Relaxed structures: Zr2TiNbN4

Films of Zr2TiNbN4 with (010) faces were cut to different thicknesses. Each has the bulk's composition, and bare surfaces. Indices refer to the conventional cell of the ordered crystal (C2/m). On the hexagonal axes of the simpler crystal in which Ti and Nb aren't told apart, (010) is of the type {11-20}. The in-plane lattice was held at the bulk's, and all atoms relaxed.

The (010) surface of Zr2TiNbN4 (C2/m), 4.7 Å film, relaxed in PBE (Quantum ESPRESSO):
24
Lattice="5.5065 -0.0003 0 -1.8721 10.2411 0 0 0 16.1622" pbc="T T F"
N 4.544 1.202 6.553
Zr 0.961 2.549 6.562
N 2.759 3.912 6.559
N 0.875 6.329 6.559
Zr 2.673 7.692 6.562
N -0.91 9.038 6.553
Ti 2.753 0 6.737
Nb -0.936 5.121 6.757
Nb 0 0 8.081
N 1.848 1.234 8.081
Zr 3.684 2.553 8.081
N 0.079 3.82 8.081
Ti 1.817 5.12 8.081
N 3.556 6.421 8.081
Zr -0.05 7.687 8.081
N 1.786 9.007 8.081
Ti 2.753 0 9.425
Nb -0.936 5.121 9.406
N 4.544 1.202 9.609
Zr 0.961 2.549 9.6
N 2.759 3.912 9.603
N 0.875 6.329 9.603
Zr 2.673 7.692 9.6
N -0.91 9.038 9.609

The (010) surface of Zr2TiNbN4 (C2/m), 6.3 Å film, relaxed in PBE (Quantum ESPRESSO):
32
Lattice="5.5065 -0.0003 0 -1.8721 10.2411 0 0 0 17.7432" pbc="T T F"
N 2.737 3.882 6.542
N 0.898 6.358 6.542
N 4.534 1.187 6.581
Zr 0.903 2.531 6.553
Zr 2.732 7.709 6.553
N -0.9 9.054 6.581
Ti 2.753 0 6.834
Nb -0.936 5.121 6.759
Ti 1.817 5.12 7.807
N 1.842 1.243 8.042
Zr 3.677 2.566 8.021
N 0.094 3.832 8.018
N 3.54 6.409 8.018
Zr -0.043 7.675 8.021
N 1.793 8.997 8.042
Nb 0 0 8.075
N 4.476 1.288 9.725
Zr 0.893 2.554 9.722
N 2.729 3.877 9.702
Nb -0.936 5.121 9.669
N 0.906 6.364 9.702
Zr 2.741 7.687 9.722
N -0.842 8.952 9.725
Ti 2.753 0 9.936
Ti 1.817 5.12 10.909
Nb 0 0 10.984
N 1.834 1.238 11.201
Zr 3.668 2.589 11.191
N 0.036 3.933 11.162
N 3.598 6.308 11.162
Zr -0.033 7.652 11.191
N 1.801 9.003 11.201

The (010) surface of Zr2TiNbN4 (C2/m), 7.9 Å film, relaxed in PBE (Quantum ESPRESSO):
40
Lattice="5.5065 -0.0003 0 -1.8721 10.2411 0 0 0 19.3243" pbc="T T F"
N 4.525 1.22 6.553
Zr 0.938 2.581 6.557
N 2.726 3.905 6.561
N 0.909 6.336 6.561
Zr 2.697 7.66 6.557
N -0.891 9.02 6.553
Ti 2.753 0 6.804
Nb -0.936 5.121 6.76
Nb 0 0 7.896
Ti 1.817 5.12 7.921
Zr 3.674 2.581 7.989
Zr -0.04 7.659 7.989
N 1.85 1.239 8.056
N 0.069 3.849 8.072
N 3.566 6.392 8.072
N 1.785 9.002 8.056
Ti 2.753 0 9.662
N 4.559 1.217 9.662
Zr 0.923 2.539 9.662
N 2.721 3.89 9.662
Nb -0.936 5.121 9.662
N 0.913 6.35 9.662
Zr 2.711 7.702 9.662
N -0.924 9.024 9.662
N 1.85 1.239 11.269
Zr 3.674 2.581 11.335
N 0.069 3.849 11.252
N 3.566 6.392 11.252
Zr -0.04 7.659 11.335
N 1.785 9.002 11.269
Nb 0 0 11.429
Ti 1.817 5.12 11.403
Ti 2.753 0 12.521
Nb -0.936 5.121 12.565
N 4.525 1.22 12.771
Zr 0.938 2.581 12.767
N 2.726 3.905 12.763
N 0.909 6.336 12.763
Zr 2.697 7.66 12.767
N -0.891 9.02 12.771
